Crystal record: Ti2Zn3Ga (Pmm2)

This crystal was built from Zr2Zn3Ga (Pmm2) by replacing Zr by Ti.

How was it computed?
We optimised the atoms and lattice with plane-wave r2SCAN, keeping the symmetry. For comparison we relaxed it with PBEsol.

Computing times, on virtual CPUs of a shared Intel Xeon server
Method | k-points | One run
r2SCAN | 11×8×5 | 1.8 min on 1 CPU
PBEsol | 11×8×5 | 94 s on 1 CPU
r2SCAN+SOC | 11×8×5 | 4.6 min on 1 CPU
HSE06 | 9×7×4 | 4.1 min on 2 CPUs
One run is the wall time to compute the 6-atom cell from scratch, at fixed geometry with those k-points, plus any analysis of its bands, orbitals and charges, which differs between methods.

The plasma energy is the unscreened one, from the bands' slopes on the Fermi surface, which was sampled on a fine grid of its own, and not on the k-mesh. It is not the plasmon's energy, which is shifted by transitions between bands. Among metals that have been measured, Drude fits to optical data mostly come within 10% of such values for simple and noble metals. They are up to about 40% lower for transition metals and their compounds, and lower still for strongly correlated ones. The mean over directions is a root mean square. The product ρλ of resistivity and mean free path follows from the Fermi surface alone, which was sampled on a fine grid of its own, and not on the k-mesh. It assumes one mean free path λ for all electrons, and gives neither ρ nor λ by itself. The smaller it is, the less resistivity a thin film's or wire's surfaces add. As a guide to real films it is rough: among metals that have been measured, fits to resistivity against thickness match it for some, and are larger for most, at times tenfold. The mean over directions is a harmonic one.

Where are the atoms?
{"space_group": "Pmm2 (No. 25)", "abc_angstrom": [2.923, 4.216, 7.287], "angles": [90, 90, 90], "sites": [["Zn", "1c", 0.5, 0, 0.3362], ["Zn", "1c", 0.5, 0, 0.6672], ["Zn", "1d", 0.5, 0.5, 0.8277], ["Ga", "1d", 0.5, 0.5, 0.1634], ["Ti", "1a", 0, 0, 0.0016], ["Ti", "1b", 0, 0.5, 0.4955]]}

What does the calculation predict?
Property | r2SCAN | PBEsol
Formation energy (eV/atom) | −0.318 | −0.303
Volume per atom (Å³) | 14.97 | 14.71
Drude plasma energy (mean over directions), in eV | 3.04 | 3.02
Resistivity times mean free path, ρλ (mean over directions), in 10⁻¹⁶ Ω m² | 17.4 | 15.8

It has no band gap in r2SCAN, and the states at the Fermi level are mainly Ti d. It has none in HSE06 either.

What is known of its stability?
At 0 K, PBEsol finds no imaginary vibration in a supercell of 144 atoms.